Crystal record: CaPt3B (P-6m2)

The starting structure is a calculated one from the Open Quantum Materials Database.

Structure relaxed by r2SCAN in our DFT code. Relaxed separately: PBEsol (our DFT code).

Computing times, on virtual CPUs of a shared AMD EPYC server
Method | k-points | One run
r2SCAN (our DFT code) | 9×9×14 | 48 s on 1 CPU
r2SCAN (VASP) | 9×9×14 | not given
PBEsol (our DFT code) | 9×9×14 | 26 s on 1 CPU
OFR2 (VASP) | 9×9×14 | not given
r2SCAN+SOC (our DFT code) | 9×9×14 | 1.9 min on 1 CPU
HSE06 (our DFT code) | 7×7×11 | 51 s on 4 CPUs
One run is the wall time to compute the 5-atom cell from scratch, at fixed geometry with those k-points, plus any analysis of its bands, orbitals and charges, which differs between methods.

The plasma energy is the unscreened one, from the bands' slopes on the Fermi surface, which was sampled on a fine grid of its own, and not on the k-mesh. It is not the plasmon's energy, which is shifted by transitions between bands. Among metals that have been measured, Drude fits to optical data mostly come within 10% of such values for simple and noble metals. They are up to about 40% lower for transition metals and their compounds, and lower still for strongly correlated ones. The mean over directions is a root mean square. Spin-orbit coupling can matter with Pt: in tests on metals with 5d elements, it lowered the plasma energy by 5% typically and 17% at most. The product ρλ of resistivity and mean free path follows from the Fermi surface alone, which was sampled on a fine grid of its own, and not on the k-mesh. It assumes one mean free path λ for all electrons, and gives neither ρ nor λ by itself. The smaller it is, the less resistivity a thin film's or wire's surfaces add. As a guide to real films it is rough: among metals that have been measured, fits to resistivity against thickness match it for some, and are larger for most, at times tenfold. The mean over directions is a harmonic one. Spin-orbit coupling can matter with Pt: in tests on W and Pt, it raised ρλ by 10 to 25%.

The crystal is hexagonal, P-6m2 (No. 187), with a = 5.455 Å, c = 3.004 Å. Its sites are B 1a (0, 0, 0); Ca 1e (2/3, 1/3, 0); Pt 3k (0.1695, 0.3390, 1/2).

Property | Method and value
Formation energy (eV/atom) | r2SCAN gives −0.796, PBEsol gives −0.735
Volume per atom (Å³) | r2SCAN gives 15.48, PBEsol gives 15.20
Drude plasma energy (mean over directions), in eV | r2SCAN gives 3.97, PBEsol gives 3.90
Resistivity times mean free path, ρλ (mean over directions), in 10⁻¹⁶ Ω m² | r2SCAN gives 26.8, PBEsol gives 26.5

It has no band gap in r2SCAN. It has none in HSE06 either.

At 0 K, PBEsol finds no imaginary vibration in a supercell of 80 atoms.